Relaxed structures: ZrPtIn

One point defect at a time was put into ZrPtIn: In vacancy; Pt-on-In antisite; Pt vacancy. The perfect cell has 24 atoms. Its lattice was held, and the atoms relaxed.

ZrPtIn (F-43m), relaxed in PBEsol+SOC (our DFT code):
{"group": "F-43m", "cell": {"a": 6.358}, "sites": [["In", "4b", 0, 0, 0.5], ["Pt", "4d", 0.25, 0.25, 0.75], ["Zr", "4a", 0, 0, 0]]}

ZrPtIn (F-43m), relaxed in r2SCAN+SOC (our DFT code):
{"group": "F-43m", "cell": {"a": 6.402}, "sites": [["In", "4b", 0, 0, 0.5], ["Pt", "4d", 0.25, 0.25, 0.75], ["Zr", "4a", 0, 0, 0]]}

A neutral In vacancy in ZrPtIn (F-43m), 24-atom cell, relaxed in r2SCAN (our DFT code):
{"group": "F-43m", "cell": {"a": 12.82}, "sites": [["In", "4c", 0.25, 0.25, 0.25], ["In", "24f", 0, 0, 0.2474], ["Pt", "16e", 0.1239, 0.1239, 0.6239], ["Pt", "16e", 0.1263, 0.1263, 0.1263], ["Zr", "4a", 0, 0, 0], ["Zr", "4b", 0, 0, 0.5], ["Zr", "24g", 0.0016, 0.25, 0.75]]}

A neutral In vacancy in ZrPtIn (F-43m), 24-atom cell, relaxed in PBEsol (GPAW):
{"group": "F-43m", "cell": {"a": 12.713}, "sites": [["In", "4c", 0.25, 0.25, 0.25], ["In", "24f", 0, 0, 0.2477], ["Pt", "16e", 0.1244, 0.1244, 0.6244], ["Pt", "16e", 0.1262, 0.1262, 0.1262], ["Zr", "4a", 0, 0, 0], ["Zr", "4b", 0, 0, 0.5], ["Zr", "24g", 0.0014, 0.25, 0.75]]}

A neutral In vacancy in ZrPtIn (F-43m), 24-atom cell, relaxed in PBEsol+SOC (our DFT code):
{"group": "F-43m", "cell": {"a": 12.716}, "sites": [["In", "4c", 0.25, 0.25, 0.25], ["In", "24f", 0, 0, 0.2476], ["Pt", "16e", 0.1242, 0.1242, 0.6242], ["Pt", "16e", 0.1261, 0.1261, 0.1261], ["Zr", "4a", 0, 0, 0], ["Zr", "4b", 0, 0, 0.5], ["Zr", "24g", 0.0018, 0.25, 0.75]]}

A neutral In vacancy in ZrPtIn (F-43m), 24-atom cell, relaxed in r2SCAN+SOC (our DFT code):
{"group": "F-43m", "cell": {"a": 12.804}, "sites": [["In", "4c", 0.25, 0.25, 0.25], ["In", "24f", 0, 0, 0.2474], ["Pt", "16e", 0.1237, 0.1237, 0.6237], ["Pt", "16e", 0.1263, 0.1263, 0.1263], ["Zr", "4a", 0, 0, 0], ["Zr", "4b", 0, 0, 0.5], ["Zr", "24g", 0.0021, 0.25, 0.75]]}

A neutral Pt-on-In antisite in ZrPtIn (F-43m), 24-atom cell, relaxed in r2SCAN (our DFT code):
{"group": "F-43m", "cell": {"a": 12.82}, "sites": [["In", "4c", 0.25, 0.25, 0.25], ["In", "24f", 0, 0, 0.2473], ["Pt", "4d", 0.25, 0.25, 0.75], ["Pt", "16e", 0.1232, 0.1232, 0.6232], ["Pt", "16e", 0.1263, 0.1263, 0.1263], ["Zr", "4a", 0, 0, 0], ["Zr", "4b", 0, 0, 0.5], ["Zr", "24g", 0.005, 0.25, 0.75]]}

A neutral Pt-on-In antisite in ZrPtIn (F-43m), 24-atom cell, relaxed in PBEsol (GPAW):
{"group": "F-43m", "cell": {"a": 12.713}, "sites": [["In", "4c", 0.25, 0.25, 0.25], ["In", "24f", 0, 0, 0.2474], ["Pt", "4d", 0.25, 0.25, 0.75], ["Pt", "16e", 0.1232, 0.1232, 0.6232], ["Pt", "16e", 0.1262, 0.1262, 0.1262], ["Zr", "4a", 0, 0, 0], ["Zr", "4b", 0, 0, 0.5], ["Zr", "24g", 0.0055, 0.25, 0.75]]}

A neutral Pt-on-In antisite in ZrPtIn (F-43m), 24-atom cell, relaxed in PBEsol+SOC (our DFT code):
{"group": "F-43m", "cell": {"a": 12.716}, "sites": [["In", "4c", 0.25, 0.25, 0.25], ["In", "24f", 0, 0, 0.2477], ["Pt", "4d", 0.25, 0.25, 0.75], ["Pt", "16e", 0.1236, 0.1236, 0.6236], ["Pt", "16e", 0.1261, 0.1261, 0.1261], ["Zr", "4a", 0, 0, 0], ["Zr", "4b", 0, 0, 0.5], ["Zr", "24g", 0.0049, 0.25, 0.75]]}

A neutral Pt-on-In antisite in ZrPtIn (F-43m), 24-atom cell, relaxed in r2SCAN+SOC (our DFT code):
{"group": "F-43m", "cell": {"a": 12.804}, "sites": [["In", "4c", 0.25, 0.25, 0.25], ["In", "24f", 0, 0, 0.2476], ["Pt", "4d", 0.25, 0.25, 0.75], ["Pt", "16e", 0.1235, 0.1235, 0.6235], ["Pt", "16e", 0.1262, 0.1262, 0.1262], ["Zr", "4a", 0, 0, 0], ["Zr", "4b", 0, 0, 0.5], ["Zr", "24g", 0.0048, 0.25, 0.75]]}

A neutral Pt vacancy in ZrPtIn (F-43m), 24-atom cell, relaxed in r2SCAN (our DFT code):
{"group": "F-43m", "cell": {"a": 12.82}, "sites": [["In", "16e", 0.1257, 0.1257, 0.8743], ["In", "16e", 0.127, 0.127, 0.373], ["Pt", "4c", 0.25, 0.25, 0.25], ["Pt", "24f", 0, 0, 0.2499], ["Zr", "16e", 0.1171, 0.1171, 0.6171], ["Zr", "16e", 0.1262, 0.1262, 0.1262]]}

A neutral Pt vacancy in ZrPtIn (F-43m), 24-atom cell, relaxed in PBEsol (GPAW):
{"group": "F-43m", "cell": {"a": 12.713}, "sites": [["In", "16e", 0.1268, 0.1268, 0.3732], ["In", "16e", 0.1283, 0.1283, 0.8717], ["Pt", "4c", 0.25, 0.25, 0.25], ["Pt", "24f", 0, 0, 0.2493], ["Zr", "16e", 0.1183, 0.1183, 0.6183], ["Zr", "16e", 0.1258, 0.1258, 0.1258]]}

A neutral Pt vacancy in ZrPtIn (F-43m), 24-atom cell, relaxed in PBEsol+SOC (our DFT code):
{"group": "F-43m", "cell": {"a": 12.716}, "sites": [["In", "16e", 0.1263, 0.1263, 0.3737], ["In", "16e", 0.1272, 0.1272, 0.8728], ["Pt", "4c", 0.25, 0.25, 0.25], ["Pt", "24f", 0, 0, 0.2501], ["Zr", "16e", 0.1203, 0.1203, 0.6203], ["Zr", "16e", 0.1259, 0.1259, 0.1259]]}

A neutral Pt vacancy in ZrPtIn (F-43m), 24-atom cell, relaxed in r2SCAN+SOC (our DFT code):
{"group": "F-43m", "cell": {"a": 12.804}, "sites": [["In", "16e", 0.1254, 0.1254, 0.8746], ["In", "16e", 0.1266, 0.1266, 0.3734], ["Pt", "4c", 0.25, 0.25, 0.25], ["Pt", "24f", 0, 0, 0.2503], ["Zr", "16e", 0.1186, 0.1186, 0.6186], ["Zr", "16e", 0.1262, 0.1262, 0.1262]]}
